NaBaTiBiO6 (F-43m)

This crystal was modelled from NaBaZrBiO6 (F-43m) by replacing Zr by Sn, then replacing Sn by Ti.

Method
Structure relaxed by PBE in the program VASP. Relaxed separately: the machine-learned potential MACE-MPA-0.

Computing times, on virtual CPUs of a shared server
Method | k-points | One run
PBE (VASP) | 6×6×6 | 97 s on 1 CPU
MACE-MPA-0 | n/a | under 1 s on 1 CPU
One run is the wall time to compute the 10-atom cell from scratch, at fixed geometry with those k-points, plus any analysis of its bands, orbitals and charges, which differs between methods.

A machine-learned potential finds that this structure, once disturbed, distorts and gains at least 7 meV per atom. Spin-orbit coupling is left out of the properties listed below, though the crystal holds Bi.

Structure
data_NaBaTiBiO6
_symmetry_space_group_name_H-M 'F-43m'
_symmetry_Int_Tables_number 216
_cell_length_a 8.196
_cell_length_b 8.196
_cell_length_c 8.196
_cell_angle_alpha 90
_cell_angle_beta 90
_cell_angle_gamma 90
loop_
_atom_site_label
_atom_site_fract_x
_atom_site_fract_y
_atom_site_fract_z
O1 0 0 0.2585
Na1 0.25 0.25 0.75
Ti1 0 0 0.5
Ba1 0.25 0.25 0.25
Bi1 0 0 0

Ti has 6 O at 1.98 Å; Bi has 6 O at 2.12 Å.

Properties
Band gap (eV): PBE gives 0.51
Formation energy (eV/atom): PBE gives −2.051, MACE-MPA-0 gives −2.184
Volume per atom (Å³): PBE gives 13.77, MACE-MPA-0 gives 13.88
Bulk modulus (GPa): PBE gives 133, MACE-MPA-0 gives 127
Harmonic-mean electron mass (m_e): PBE gives 0.340
Shear modulus (GPa): PBE gives 74, MACE-MPA-0 gives 74
Highest TO phonon at Γ (cm⁻¹): PBE gives 722, MACE-MPA-0 gives 708

In PBE the gap is nearly direct; the valence edge is mainly O p; the conduction edge is mainly Ti d, O p and Bi s. In GPAW, PBE gives a band gap of 0.67 eV.

Stability
At 0 K, PBE finds it unstable, with imaginary vibration at the zone centre (down to 98i cm⁻¹).